LiIrSn2 (Cmcm)

LiIrSn2 was modelled from CaIrSn2 (Cmcm) by replacing Ca by Li.

How was it computed?
We optimised the atoms and lattice with plane-wave r2SCAN in VASP, keeping the symmetry. For comparison we relaxed it with PBEsol (VASP) and the machine-learned potential PET-OMat-S.

Computing times, on virtual CPUs of a shared Intel Xeon server
Method | k-points | One run
r2SCAN (VASP) | 9×9×5 | not given
PBEsol (VASP) | 9×9×5 | not given
rMGGAC (VASP) | 9×9×5 | not given
SCAN (GPAW) | 9×9×5 | 3.9 min on 8 CPUs
PET-OMat-S | n/a | under 1 s on 1 CPU
One run is the wall time to compute the 8-atom cell from scratch, at fixed geometry with those k-points, plus any analysis of its bands, orbitals and charges, which differs between methods.

Optical values are for the mean permittivity over polarisations, from direct transitions, broadened by 0.1 eV or more, and lack excitons, local fields and phonons. They have a k-mesh of their own (14×14×8), which can leave them a few per cent off. Free electrons have Gaussian fillings of 0.2 eV here, and an assumed damping of 0.1 eV. In tests on known metals, the reflectance of orange or red light was typically 5 points off, but up to 30 in coloured ones such as copper and gold. In tests on known crystals, the index and extinction at 193 nm were typically 0.1 off, and at times 0.6. The density of states is a broadened average over interpolated bands, and can be 20% or more from the value at the Fermi level itself.

Where are the atoms?
The crystal is orthorhombic (Cmcm). Its primitive cell in POSCAR format:
LiIrSn2
1.0
-5.1001 0 2.0892
5.1001 0 2.0892
0 7.5505 0
Li Sn Ir
2 4 2
Direct
0.9305 0.0695 0.25
0.0695 0.9305 0.75
0.6404 0.3596 0.0436
0.3596 0.6404 0.9564
0.3596 0.6404 0.5436
0.6404 0.3596 0.4564
0.2102 0.7898 0.25
0.7898 0.2102 0.75

What is known of its stability?
At 0 K, PET-OMat-S finds no imaginary vibration in a supercell of 64 atoms.

What does the calculation predict?
Formation energy (eV/atom): r2SCAN gives −0.362, PBEsol gives −0.348, PET-OMat-S gives −0.332
Volume per atom (Å³): r2SCAN gives 20.11, PBEsol gives 19.82, PET-OMat-S gives 20.43
Reflectance at 589 nm (%): r2SCAN gives 49.6, PBEsol gives 49.2
Refractive index at 589 nm: r2SCAN gives 2.30, PBEsol gives 2.51
Extinction coefficient at 193 nm: r2SCAN gives 2.03, PBEsol gives 2.20
Bulk modulus (GPa): PET-OMat-S gives 71
Density of states at E_F (states/eV per atom): r2SCAN gives 0.35, PBEsol gives 0.37

It has no band gap in r2SCAN, and the states at the Fermi level are mainly Ir d and Sn p.